Relaxed structures: Mo2ReS4Se2

Biaxial strain was applied to Mo2ReS4Se2 in the (001) plane. Positive strain is tensile. Indices refer to the conventional cell of the ordered crystal (Cm). The atoms and the rest of the lattice relaxed, so that the only stress is the imposed one.

Mo2ReS4Se2 (Cm), relaxed in rev-vdW-DF2 (VASP):
{"group": "Cm", "cell": {"a": 12.667, "b": 3.202, "c": 9.654, "beta": 121.35}, "sites": [["Mo", "2a", 0.1676, 0.5, 0.3353], ["Mo", "2a", 0.3267, 0, 0.6532], ["Re", "2a", 0.0063, 0, 0.0105], ["S", "2a", 0.1071, 0, 0.4701], ["S", "2a", 0.1675, 0.5, 0.085], ["S", "2a", 0.3325, 0, 0.4095], ["S", "2a", 0.4474, 0, 0.1423], ["Se", "2a", 0.0073, 0, 0.7472], ["Se", "2a", 0.2735, 0.5, 0.8128]]}

Mo2ReS4Se2 (Cm), -1.5% biaxial strain in the (001) plane, relaxed in r2SCAN+D3(BJ) (VASP):
{"group": "Cm", "cell": {"a": 12.399, "b": 3.19, "c": 9.668, "beta": 120.3}, "sites": [["Mo", "2a", 0.175, 0.5, 0.3495], ["Mo", "2a", 0.3329, 0, 0.6655], ["Re", "2a", 0.4925, 0.5, 0.9877], ["S", "2a", 0.0531, 0.5, 0.8583], ["S", "2a", 0.1667, 0.5, 0.5902], ["S", "2a", 0.3312, 0, 0.9134], ["S", "2a", 0.3946, 0.5, 0.5317], ["Se", "2a", 0.2252, 0, 0.1871], ["Se", "2a", 0.4929, 0.5, 0.2505]]}

Mo2ReS4Se2 (Cm), -1.5% biaxial strain in the (001) plane, relaxed in rev-vdW-DF2 (VASP):
{"group": "Cm", "cell": {"a": 12.477, "b": 3.154, "c": 9.65, "beta": 120.72}, "sites": [["Mo", "2a", 0.1745, 0.5, 0.3489], ["Mo", "2a", 0.3328, 0, 0.6652], ["Re", "2a", 0.4932, 0.5, 0.9891], ["S", "2a", 0.0549, 0.5, 0.8574], ["S", "2a", 0.1649, 0.5, 0.5903], ["S", "2a", 0.3292, 0, 0.9138], ["S", "2a", 0.3958, 0.5, 0.5302], ["Se", "2a", 0.2278, 0, 0.1869], ["Se", "2a", 0.4908, 0.5, 0.2522]]}

Mo2ReS4Se2 (Cm), -0.75% biaxial strain in the (001) plane, relaxed in r2SCAN+D3(BJ) (VASP):
{"group": "Cm", "cell": {"a": 12.493, "b": 3.214, "c": 9.668, "beta": 120.65}, "sites": [["Mo", "2a", 0.1741, 0.5, 0.348], ["Mo", "2a", 0.3327, 0, 0.6653], ["Re", "2a", 0.4929, 0.5, 0.9882], ["S", "2a", 0.0519, 0.5, 0.8587], ["S", "2a", 0.168, 0.5, 0.59], ["S", "2a", 0.333, 0, 0.914], ["S", "2a", 0.393, 0.5, 0.5315], ["Se", "2a", 0.2247, 0, 0.1873], ["Se", "2a", 0.4937, 0.5, 0.2509]]}

Mo2ReS4Se2 (Cm), -0.75% biaxial strain in the (001) plane, relaxed in rev-vdW-DF2 (VASP):
{"group": "Cm", "cell": {"a": 12.572, "b": 3.178, "c": 9.652, "beta": 121.06}, "sites": [["Mo", "2a", 0.1739, 0.5, 0.3478], ["Mo", "2a", 0.3326, 0, 0.6649], ["Re", "2a", 0.4935, 0.5, 0.9894], ["S", "2a", 0.0538, 0.5, 0.8576], ["S", "2a", 0.1662, 0.5, 0.5904], ["S", "2a", 0.3308, 0, 0.9144], ["S", "2a", 0.3944, 0.5, 0.5301], ["Se", "2a", 0.2272, 0, 0.1871], ["Se", "2a", 0.4917, 0.5, 0.2525]]}

Mo2ReS4Se2 (Cm), +0.75% biaxial strain in the (001) plane, relaxed in r2SCAN+D3(BJ) (VASP):
{"group": "Cm", "cell": {"a": 12.682, "b": 3.263, "c": 9.673, "beta": 121.26}, "sites": [["Mo", "2a", 0.1724, 0.5, 0.3448], ["Mo", "2a", 0.3325, 0, 0.665], ["Re", "2a", 0.4936, 0.5, 0.9892], ["S", "2a", 0.0494, 0.5, 0.8596], ["S", "2a", 0.1706, 0.5, 0.5898], ["S", "2a", 0.337, 0, 0.9156], ["S", "2a", 0.3896, 0.5, 0.5308], ["Se", "2a", 0.2234, 0, 0.1877], ["Se", "2a", 0.4954, 0.5, 0.2515]]}

Mo2ReS4Se2 (Cm), +0.75% biaxial strain in the (001) plane, relaxed in rev-vdW-DF2 (VASP):
{"group": "Cm", "cell": {"a": 12.762, "b": 3.226, "c": 9.656, "beta": 121.61}, "sites": [["Mo", "2a", 0.1677, 0.5, 0.3355], ["Mo", "2a", 0.3273, 0, 0.6542], ["Re", "2a", 0.0062, 0, 0.0105], ["S", "2a", 0.1086, 0, 0.4703], ["S", "2a", 0.1657, 0.5, 0.0843], ["S", "2a", 0.3311, 0, 0.4092], ["S", "2a", 0.4487, 0, 0.1423], ["Se", "2a", 0.0062, 0, 0.7469], ["Se", "2a", 0.2745, 0.5, 0.8128]]}

Mo2ReS4Se2 (Cm), +1.5% biaxial strain in the (001) plane, relaxed in r2SCAN+D3(BJ) (VASP):
{"group": "Cm", "cell": {"a": 12.776, "b": 3.287, "c": 9.677, "beta": 121.55}, "sites": [["Mo", "2a", 0.1715, 0.5, 0.3433], ["Mo", "2a", 0.3324, 0, 0.665], ["Re", "2a", 0.4939, 0.5, 0.9896], ["S", "2a", 0.0482, 0.5, 0.8601], ["S", "2a", 0.172, 0.5, 0.5897], ["S", "2a", 0.3389, 0, 0.9163], ["S", "2a", 0.3879, 0.5, 0.5305], ["Se", "2a", 0.2226, 0, 0.1878], ["Se", "2a", 0.4964, 0.5, 0.2518]]}

Mo2ReS4Se2 (Cm), +1.5% biaxial strain in the (001) plane, relaxed in rev-vdW-DF2 (VASP):
{"group": "Cm", "cell": {"a": 12.857, "b": 3.25, "c": 9.658, "beta": 121.85}, "sites": [["Mo", "2a", 0.1722, 0.5, 0.3448], ["Mo", "2a", 0.3322, 0, 0.6644], ["Re", "2a", 0.4939, 0.5, 0.9896], ["S", "2a", 0.0499, 0.5, 0.8578], ["S", "2a", 0.1703, 0.5, 0.5911], ["S", "2a", 0.3362, 0, 0.9165], ["S", "2a", 0.3898, 0.5, 0.5293], ["Se", "2a", 0.2245, 0, 0.1871], ["Se", "2a", 0.495, 0.5, 0.2536]]}

Mo2ReS4Se2 (Cm), +1.5% biaxial strain in the (001) plane, other dimensions held, relaxed in r2SCAN+D3(BJ) (VASP):
{"group": "Cm", "cell": {"a": 12.777, "b": 3.287, "c": 9.709, "beta": 121.33}, "sites": [["Mo", "2a", 0.1719, 0.5, 0.3439], ["Mo", "2a", 0.3325, 0, 0.6651], ["Re", "2a", 0.4938, 0.5, 0.9894], ["S", "2a", 0.0479, 0.5, 0.8601], ["S", "2a", 0.1723, 0.5, 0.5897], ["S", "2a", 0.3391, 0, 0.9161], ["S", "2a", 0.3878, 0.5, 0.5306], ["Se", "2a", 0.222, 0, 0.1876], ["Se", "2a", 0.4967, 0.5, 0.2514]]}

Mo2ReS4Se2 (Cm), +1.5% biaxial strain in the (001) plane, other dimensions held, relaxed in rev-vdW-DF2 (VASP):
{"group": "Cm", "cell": {"a": 12.857, "b": 3.25, "c": 9.693, "beta": 121.73}, "sites": [["Mo", "2a", 0.1677, 0.5, 0.3353], ["Mo", "2a", 0.3274, 0, 0.6544], ["Re", "2a", 0.0064, 0, 0.011], ["S", "2a", 0.1101, 0, 0.4701], ["S", "2a", 0.1639, 0.5, 0.0841], ["S", "2a", 0.3295, 0, 0.4091], ["S", "2a", 0.4502, 0, 0.142], ["Se", "2a", 0.0048, 0, 0.7472], ["Se", "2a", 0.276, 0.5, 0.8128]]}
